Relaxed structures: CaCo2As2

In CaCo2As2, one Co atom in 10 was replaced by Ni or Cu. All runs used one cell of 25 atoms, in which the atoms and the lattice relaxed.

Ni substituting for Co in CaCo2As2 (I4/mmm), 1 in 10, spin-polarized, relaxed in r2SCAN (VASP):
{"group": "I-4", "cell": {"a": 8.96, "c": 10.128}, "sites": [["As", "4e", 0, 0, 0.364], ["As", "8g", 0.1005, 0.7001, 0.137], ["As", "8g", 0.1014, 0.7029, 0.8672], ["Ca", "2a", 0, 0, 0], ["Ca", "8g", 0.0998, 0.7, 0.4998], ["Co", "2c", 0, 0.5, 0.25], ["Co", "8g", 0.0992, 0.2021, 0.7497], ["Co", "8g", 0.0995, 0.1997, 0.25], ["Ni", "2d", 0, 0.5, 0.75]]}

Ni substituting for Co in CaCo2As2 (I4/mmm), 1 in 10, spin-polarized, relaxed in PBEsol (VASP):
{"group": "I-4", "cell": {"a": 8.849, "c": 10.093}, "sites": [["As", "4e", 0, 0, 0.3664], ["As", "8g", 0.1004, 0.7002, 0.1342], ["As", "8g", 0.1011, 0.7027, 0.8688], ["Ca", "2a", 0, 0, 0], ["Ca", "8g", 0.0997, 0.6998, 0.5], ["Co", "2c", 0, 0.5, 0.25], ["Co", "8g", 0.0996, 0.2011, 0.7496], ["Co", "8g", 0.0997, 0.1999, 0.2502], ["Ni", "2d", 0, 0.5, 0.75]]}

Cu substituting for Co in CaCo2As2 (I4/mmm), 1 in 10, spin-polarized, relaxed in r2SCAN (VASP):
{"group": "I-4", "cell": {"a": 8.963, "c": 10.196}, "sites": [["As", "4e", 0, 0, 0.3643], ["As", "8g", 0.1012, 0.7003, 0.1387], ["As", "8g", 0.1036, 0.7077, 0.8724], ["Ca", "2a", 0, 0, 0], ["Ca", "8g", 0.0994, 0.7004, 0.4985], ["Co", "2c", 0, 0.5, 0.25], ["Co", "8g", 0.0983, 0.204, 0.7491], ["Co", "8g", 0.0987, 0.1991, 0.2505], ["Cu", "2d", 0, 0.5, 0.75]]}

Cu substituting for Co in CaCo2As2 (I4/mmm), 1 in 10, spin-polarized, relaxed in PBEsol (VASP):
{"group": "I-4", "cell": {"a": 8.884, "c": 10.073}, "sites": [["As", "4e", 0, 0, 0.3663], ["As", "8g", 0.0998, 0.7005, 0.1347], ["As", "8g", 0.1024, 0.7059, 0.8696], ["Ca", "2a", 0, 0, 0], ["Ca", "8g", 0.0995, 0.6999, 0.4999], ["Co", "2c", 0, 0.5, 0.25], ["Co", "8g", 0.0997, 0.2004, 0.2512], ["Co", "8g", 0.1004, 0.1992, 0.7491], ["Cu", "2d", 0, 0.5, 0.75]]}
